Computed properties of Ba2Cd2O2SeTe (P3m1)

Ba2Cd2O2SeTe was built from Ba2Zn2O2SeTe (P3m1) by replacing Zn by Cd.

Structure relaxed by r2SCAN in a DFT program. Also run on that structure: the hybrid HSE06. Relaxed separately: PBEsol and the machine-learned potential SevenNet-0.

Computing times, on virtual CPUs of a shared AMD EPYC server
Method | k-points | One run
r2SCAN | 7×7×2 | 72 s on 1 CPU
PBEsol | 7×7×2 | 42 s on 1 CPU
r2SCAN+D3(BJ) | 7×7×2 | 34 s on 1 CPU
HSE06 | 4×4×1 | 52 s on 1 CPU
HISS | 4×4×1 | 82 s on 1 CPU
SevenNet-0 | n/a | under 1 s on 1 CPU
One run is the wall time to compute the 8-atom cell from scratch, at fixed geometry with those k-points, plus any analysis of its bands, orbitals and charges, which differs between methods.

Spin-orbit coupling is left out of the properties listed below, though the crystal holds Te.

The crystal is trigonal (P3m1). Its primitive cell in extended XYZ format, in Å:
8
Lattice="4.3846 0 0 -2.1923 3.7972 0 0 0 12.9279" pbc="T T T"
O 2.192 1.266 5.591
O 2.192 1.266 12.31
Cd 2.192 1.266 3.464
Cd 2.192 1.266 10.183
Se 0 2.531 2.515
Te 0 0 8.964
Ba 0 0 0.011
Ba 0 2.531 6.227

Ba has 3 O at 2.61 Å.

Property | Method and value
Band gap (eV) | r2SCAN gives 1.32, HSE06 gives 1.73, PBEsol gives 0.84
Formation energy (eV/atom) | r2SCAN gives −1.810, PBEsol gives −1.623, SevenNet-0 gives −1.626
Volume per atom (Å³) | r2SCAN gives 26.91, PBEsol gives 25.94, SevenNet-0 gives 27.85
Mean static permittivity | r2SCAN gives 11.4
Bulk modulus (GPa) | PBEsol gives 47, SevenNet-0 gives 47
Harmonic-mean electron mass (m_e) | r2SCAN gives 0.236, PBEsol gives 0.198
Harmonic-mean hole mass (m_e) | r2SCAN gives 0.39, PBEsol gives 0.34
Mean electronic permittivity | r2SCAN gives 5.20
Shear modulus (GPa) | PBEsol gives 20, SevenNet-0 gives 17
Debye temperature from elasticity (K) | PBEsol gives 207, SevenNet-0 gives 192

In r2SCAN the gap is direct; the valence edge is mainly Te p.

At 0 K, r2SCAN finds no imaginary vibration at the zone centre.